Relaxed structures: Sr2SeBr2

In Sr2SeBr2, a fraction x of the Se atoms was replaced by S. Every composition used one cell of 10 atoms with 2 of these sites, and the atoms and the lattice relaxed.

Sr2SeBr2 (C2/m), relaxed in HSE06+D3 (VASP):
{"group": "C2/m", "cell": {"a": 7.769, "b": 4.485, "c": 10.292, "beta": 104.58}, "sites": [["Br", "4i", 0.2204, 0, 0.6612], ["Se", "2a", 0, 0, 0], ["Sr", "4i", 0.1067, 0.5, 0.8202]]}

Sr2SeBr2 (started in C2/m), relaxed in rVV10 (our DFT code):
{"group": "R-3m", "cell": {"a": 4.497, "c": 29.265}, "sites": [["Br", "6c", 0, 0, 0.2165], ["Se", "3a", 0, 0, 0], ["Sr", "6c", 0, 0, 0.3951]]}

Sr2SeBr2 (started in C2/m), relaxed in r2SCAN+D3(BJ) (our DFT code):
{"group": "R-3m", "cell": {"a": 4.472, "c": 29.516}, "sites": [["Br", "6c", 0, 0, 0.2187], ["Se", "3a", 0, 0, 0], ["Sr", "6c", 0, 0, 0.394]]}

Sr2SeBr2 (started in C2/m), relaxed in vdW-DF3-opt2 (Quantum ESPRESSO):
{"group": "R-3m", "cell": {"a": 4.459, "c": 29.353}, "sites": [["Br", "6c", 0, 0, 0.2178], ["Se", "3a", 0, 0, 0], ["Sr", "6c", 0, 0, 0.3943]]}

Sr2SeBr2 (C2/m), relaxed in LDA (VASP):
{"group": "C2/m", "cell": {"a": 7.602, "b": 4.389, "c": 9.873, "beta": 104.89}, "sites": [["Br", "4i", 0.2167, 0, 0.6505], ["Se", "2a", 0, 0, 0], ["Sr", "4i", 0.1051, 0.5, 0.8155]]}

Sr2SeBr2 (started in C2/m), relaxed in r2SCAN+rVV10 (our DFT code):
{"group": "R-3m", "cell": {"a": 4.469, "c": 29.427}, "sites": [["Br", "6c", 0, 0, 0.2183], ["Se", "3a", 0, 0, 0], ["Sr", "6c", 0, 0, 0.3942]]}

Sr2SeBr2 (started in C2/m), relaxed in optB88-vdW (CP2K):
{"group": "R-3m", "cell": {"a": 4.51, "c": 28.973}, "sites": [["Br", "6c", 0, 0, 0.2161], ["Se", "3a", 0, 0, 0], ["Sr", "6c", 0, 0, 0.3957]]}

Sr4SeSBr4 (C2/m), relaxed in rVV10 (our DFT code):
{"group": "C2/m", "cell": {"a": 19.657, "b": 4.446, "c": 7.706, "beta": 97.47}, "sites": [["Br", "4i", 0.1733, 0, 0.3894], ["Br", "4i", 0.1759, 0.5, 0.8932], ["S", "2a", 0, 0, 0], ["Se", "2d", 0, 0.5, 0.5], ["Sr", "4i", 0.0891, 0.5, 0.1917], ["Sr", "4i", 0.0916, 0, 0.7014]]}

Sr4SeSBr4 (C2/m), relaxed in r2SCAN+D3(BJ) (our DFT code):
{"group": "C2/m", "cell": {"a": 19.81, "b": 4.424, "c": 7.668, "beta": 97.38}, "sites": [["Br", "4i", 0.1702, 0, 0.3884], ["Br", "4i", 0.1727, 0.5, 0.892], ["S", "2a", 0, 0, 0], ["Se", "2d", 0, 0.5, 0.5], ["Sr", "4i", 0.0878, 0.5, 0.1916], ["Sr", "4i", 0.0902, 0, 0.7006]]}

Sr4SeSBr4 (C2/m), relaxed in vdW-DF3-opt2 (Quantum ESPRESSO):
{"group": "C2/m", "cell": {"a": 19.706, "b": 4.411, "c": 7.644, "beta": 97.39}, "sites": [["Br", "4i", 0.1713, 0, 0.3888], ["Br", "4i", 0.1739, 0.5, 0.8924], ["S", "2a", 0, 0, 0], ["Se", "2d", 0, 0.5, 0.5], ["Sr", "4i", 0.0881, 0.5, 0.1915], ["Sr", "4i", 0.0905, 0, 0.7009]]}

Sr4SeSBr4 (C2/m), relaxed in LDA (VASP):
{"group": "C2/m", "cell": {"a": 19.224, "b": 4.342, "c": 7.525, "beta": 97.44}, "sites": [["Br", "4i", 0.1727, 0, 0.3892], ["Br", "4i", 0.1756, 0.5, 0.8928], ["S", "2a", 0, 0, 0], ["Se", "2d", 0, 0.5, 0.5], ["Sr", "4i", 0.0888, 0.5, 0.1916], ["Sr", "4i", 0.0913, 0, 0.7012]]}

Sr4SeSBr4 (C2/m), relaxed in r2SCAN+rVV10 (our DFT code):
{"group": "C2/m", "cell": {"a": 19.753, "b": 4.422, "c": 7.664, "beta": 97.39}, "sites": [["Br", "4i", 0.1708, 0, 0.3886], ["Br", "4i", 0.1733, 0.5, 0.8922], ["S", "2a", 0, 0, 0], ["Se", "2d", 0, 0.5, 0.5], ["Sr", "4i", 0.0881, 0.5, 0.1917], ["Sr", "4i", 0.0904, 0, 0.7007]]}

Sr4SeSBr4 (C2/m), relaxed in optB88-vdW (CP2K):
{"group": "C2/m", "cell": {"a": 19.459, "b": 4.46, "c": 7.729, "beta": 97.59}, "sites": [["Br", "4i", 0.174, 0, 0.3897], ["Br", "4i", 0.1765, 0.5, 0.8936], ["S", "2a", 0, 0, 0], ["Se", "2d", 0, 0.5, 0.5], ["Sr", "4i", 0.09, 0.5, 0.1923], ["Sr", "4i", 0.0926, 0, 0.7016]]}

Sr2SBr2 (C2/m), relaxed in HSE06+D3 (VASP):
{"group": "C2/m", "cell": {"a": 7.607, "b": 4.391, "c": 10.245, "beta": 104.37}, "sites": [["Br", "4i", 0.2209, 0, 0.6635], ["S", "2a", 0, 0, 0], ["Sr", "4i", 0.1093, 0.5, 0.8285]]}

Sr2SBr2 (started in C2/m), relaxed in rVV10 (our DFT code):
{"group": "R-3m", "cell": {"a": 4.396, "c": 29.192}, "sites": [["Br", "6c", 0, 0, 0.2173], ["S", "3a", 0, 0, 0], ["Sr", "6c", 0, 0, 0.3921]]}

Sr2SBr2 (started in C2/m), relaxed in r2SCAN+D3(BJ) (our DFT code):
{"group": "R-3m", "cell": {"a": 4.378, "c": 29.406}, "sites": [["Br", "6c", 0, 0, 0.2194], ["S", "3a", 0, 0, 0], ["Sr", "6c", 0, 0, 0.3913]]}

Sr2SBr2 (started in C2/m), relaxed in r2SCAN+rVV10 (our DFT code):
{"group": "R-3m", "cell": {"a": 4.376, "c": 29.322}, "sites": [["Br", "6c", 0, 0, 0.219], ["S", "3a", 0, 0, 0], ["Sr", "6c", 0, 0, 0.3915]]}
